Tetragonal W2MnC2 from first principles

The starting structure is that of W2FeB2 (P4/mbm), with Fe replaced by Mn, and B replaced by C.

Method
VASP relaxed the atoms and the lattice in PBE, with PBE PAW potentials (C, Mn_pv, W_sv), a 520 eV cutoff, Gaussian smearing of 0.1 eV and 5×5×9 k-points along the computed cell's own vectors. The spins are collinear and spin–orbit coupling is left out, so no moment has an orbital part. An atom's moment is the part within a sphere round it, so the atoms' moments needn't add up to the cell's. In a test, such moments on V to Ni lay typically 0.2 to 0.4 μB from measured ordered moments. In a test, a search of spin orders like the one below ended with antiparallel spins for three in four known antiferromagnets, and with parallel ones for seven in eight ferromagnets.

Computing times, on virtual CPUs of a shared Intel Xeon server
Method | k-points | Work | Runs | Total CPU time
PBE (VASP) | 5×5×9 | 1 cell of 10 atoms, relaxed | 7 | 1.9 h
A total includes any relaxation, mostly from another method's geometry, and further runs for band edges, spin states, other properties or references, whose cells and meshes can differ.

A machine-learned potential finds that the relaxed structure, once disturbed, distorts and gains about 152 meV per atom or more. The PBE formation energy is against the pure elements, each relaxed by the same method, and has no fitted corrections. In a test on known compounds, such values lay typically 0.05 eV per atom from measured enthalpies, and over 0.18 in one case of ten.

Results
Net spin moment of the 10-atom cell: PBE gives 3.55 μB
Formation energy: PBE gives 0.340 eV/atom
Volume: PBE gives 10.37 Å³ per atom

In PBE the state given has parallel spins, and no gap or one of under 0.1 eV. Its spins started with sizes of 4 μB on Mn. The crystal was first relaxed from a start with parallel spins, and two other patterns of signs were then tried at that geometry. The first state is the one given. The nearest other had antiparallel spins that cancel, and lay 24 meV per atom of Mn above it. An order that wasn't tried may lie lower. The relaxation kept the symmetry of the atoms and their starting spins. Any distortions of under 0.02 Å were then averaged out.

As the formation energy is positive, the crystal is unstable against its elements in this method.

Structure
The crystal is tetragonal, P4/mbm (No. 127), with a = 5.945 Å, c = 2.933 Å. These and the sites are of the conventional cell, and the computed one has 10 atoms.

Element | Site | Position | Spin moment in PBE (μB)
C | 4g | 0.3461, 0.1539, 0 | 0.00
Mn | 2a | 0, 0, 0 | 1.70
W | 4h | 0.1553, 0.3447, 1/2 | 0.02